Relaxed structures: Fe5CoNi4

Biaxial strain was applied to Fe5CoNi4 in the (001) plane. Positive strain is tensile. Indices refer to the conventional cell of the ordered crystal (P2/m). On the tetragonal axes of the simpler crystal in which Co and Ni aren't told apart, (001) is of the type {101}. The atoms and the rest of the lattice relaxed, so that the only stress is the imposed one.

Fe5CoNi4 (P2/m), -0.5% biaxial strain in the (001) plane, spin-polarized, relaxed in PBEsol:
{"group": "P2/m", "cell": {"a": 4.292, "b": 2.448, "c": 10.264, "beta": 98.7}, "sites": [["Co", "1h", 0.5, 0.5, 0.5], ["Fe", "1c", 0, 0, 0.5], ["Fe", "2m", 0.1996, 0, 0.0999], ["Fe", "2m", 0.3991, 0, 0.6994], ["Ni", "2n", 0.0994, 0.5, 0.2993], ["Ni", "2n", 0.301, 0.5, 0.9]]}

Fe5CoNi4 (P2/m), +0.5% biaxial strain in the (001) plane, spin-polarized, relaxed in PBEsol:
{"group": "P2/m", "cell": {"a": 4.335, "b": 2.473, "c": 10.21, "beta": 98.68}, "sites": [["Co", "1h", 0.5, 0.5, 0.5], ["Fe", "1c", 0, 0, 0.5], ["Fe", "2m", 0.1996, 0, 0.0999], ["Fe", "2m", 0.3992, 0, 0.6992], ["Ni", "2n", 0.0992, 0.5, 0.2993], ["Ni", "2n", 0.3011, 0.5, 0.9]]}

Fe5CoNi4 (P2/m), +1% biaxial strain in the (001) plane, spin-polarized, relaxed in PBEsol:
{"group": "P2/m", "cell": {"a": 4.357, "b": 2.485, "c": 10.183, "beta": 98.66}, "sites": [["Co", "1h", 0.5, 0.5, 0.5], ["Fe", "1c", 0, 0, 0.5], ["Fe", "2m", 0.1997, 0, 0.0999], ["Fe", "2m", 0.3993, 0, 0.6992], ["Ni", "2n", 0.0991, 0.5, 0.2993], ["Ni", "2n", 0.3011, 0.5, 0.9]]}

Fe5CoNi4 (P2/m), +1% biaxial strain in the (001) plane, other dimensions held, spin-polarized, relaxed in PBEsol:
{"group": "P2/m", "cell": {"a": 4.357, "b": 2.485, "c": 10.239, "beta": 98.78}, "sites": [["Co", "1h", 0.5, 0.5, 0.5], ["Fe", "1c", 0, 0, 0.5], ["Fe", "2m", 0.1996, 0, 0.0999], ["Fe", "2m", 0.3991, 0, 0.6993], ["Ni", "2n", 0.0993, 0.5, 0.2993], ["Ni", "2n", 0.3011, 0.5, 0.9]]}
